Crystal record: HfSi4C4Sn (R3m)

HfSi4C4Sn was built from GeSi4C4Sn (R3m; itself made from SiC by substitution) by replacing Ge by Hf.

How was it computed?
Structure relaxed by rev-vdW-DF2 in the program VASP. Also run on that structure: LAK (VASP).

Computing times, on virtual CPUs of a shared server
Method | k-points | One run
rev-vdW-DF2 (VASP) | 11×11×11 | 2.9 min on 4 CPUs
LAK (VASP) | 11×11×11 | 15 min on 4 CPUs
One run is the wall time to compute the 10-atom cell from scratch, at fixed geometry with those k-points, plus any analysis of its bands, orbitals and charges, which differs between methods.

The density of states is a broadened average over interpolated bands, and can be 20% or more from the value at the Fermi level itself. The formation energy's elemental references include diamond-cubic C.

Where are the atoms?
Trigonal, R3m (No. 160, hexagonal axes), with a = 3.114 Å, c = 47.000 Å
C 3a (0, 0, 0.8466), 3a (0, 0, 0.4064), 3a (0, 0, 0.1270), 3a (0, 0, 0.0194)
Si 3a (0, 0, 0.6719), 3a (0, 0, 0.4466), 3a (0, 0, 0.1671), 3a (0, 0, 0.0595)
Hf 3a (0, 0, 0.6119)
Sn 3a (0, 0, 0.8936)

What does the calculation predict?
Property | Method and value
Formation energy (eV/atom) | rev-vdW-DF2 gives −0.058
Volume per atom (Å³) | rev-vdW-DF2 gives 13.16
Density of states at E_F (states/eV per atom) | rev-vdW-DF2 gives 0.28, LAK gives 0.22

It has no band gap in rev-vdW-DF2, and the states at the Fermi level are mainly Hf d.